Computed properties of HfTaNbC2 (Imm2)

This crystal was derived from HfNb2C2 (Immm) by replacing 50% of the Nb by Ta in an ordered pattern.

How was it computed?
The geometry is from r2SCAN (our DFT code, 500 eV cutoff) under symmetry constraints. Values from the hybrid HSE06 (our DFT code), PBEsol (our DFT code) and the machine-learned potential MACE-MPA-0 follow a separate relaxation.

Computing times, on virtual CPUs of a shared Intel Xeon server
Method | k-points | One run
r2SCAN (our DFT code) | 12×12×12 | 3.2 min on 2 CPUs
r2SCAN (VASP) | 12×12×12 | not given
PBEsol (our DFT code) | 12×12×12 | 2.7 min on 1 CPU
MS-PBEl (VASP) | 12×12×12 | not given
r2SCAN+SOC (our DFT code) | 12×12×12 | 8.5 min on 2 CPUs
HSE06 (our DFT code) | 10×10×10 | 81 s on 8 CPUs
MACE-MPA-0 | n/a | 1.4 s on 1 CPU
PBEsol+DMFT (w2dynamics) | 12×12×12 | not given
One run is the wall time to compute the 5-atom cell from scratch, at fixed geometry with those k-points, plus any analysis of its bands, orbitals and charges, which differs between methods. DMFT's k-points and times are for primitive cells, which can have fewer atoms, and one run covers its bands and all the iterations of its loop.

The formation energy's elemental references include diamond-cubic C. HSE06 tends to make a metal's bands too wide and its moments too large, so a GGA is often nearer to measurement. The density of states is a broadened average over interpolated bands, and can be 20% or more from the value at the Fermi level itself.

Where are the atoms?
The crystal is orthorhombic (Imm2). Its primitive cell in extended XYZ format, in Å:
5
Lattice="0.0004 -3.2181 0 4.3514 0.0006 0 -2.1755 -1.6093 4.922" pbc="T T T"
C 0 -1.609 1.642
C 2.176 -3.218 3.291
Ta 0 -3.218 3.104
Nb 2.176 -1.609 1.811
Hf 2.176 -1.609 4.918

What does the calculation predict?
Property | r2SCAN | HSE06 | PBEsol | MACE-MPA-0
Formation energy (eV/atom) | −0.802 | −0.818 | −0.738 | −0.711
Volume per atom (Å³) | 13.78 | 13.71 | 13.53 | 13.75
Bulk modulus (GPa) | n/a | 227 | 225 | 207
Density of states at E_F (states/eV per atom) | 0.29 | 0.23 | 0.30 | n/a
Shear modulus (GPa) | n/a | 150 | 142 | 123
Debye temperature from elasticity (K) | n/a | 497 | 483 | 451
Highest phonon at Γ (cm⁻¹) | 644 | 660 | 654 | 640

It has no band gap in r2SCAN, and the states at the Fermi level are mainly Nb d and Ta d. It has none in HSE06 either. Dynamical mean-field theory (PBEsol+DMFT in w2dynamics; U = 3 eV and J = 0.48 eV on Nb d) describes the paramagnet at 600 K. Such results depend on U and J. The paramagnet is a Fermi liquid. It has a mass enhancement of 1.0 and no large unscreened d moment.

What is known of its stability?
At 0 K, r2SCAN finds no imaginary vibration at the zone centre.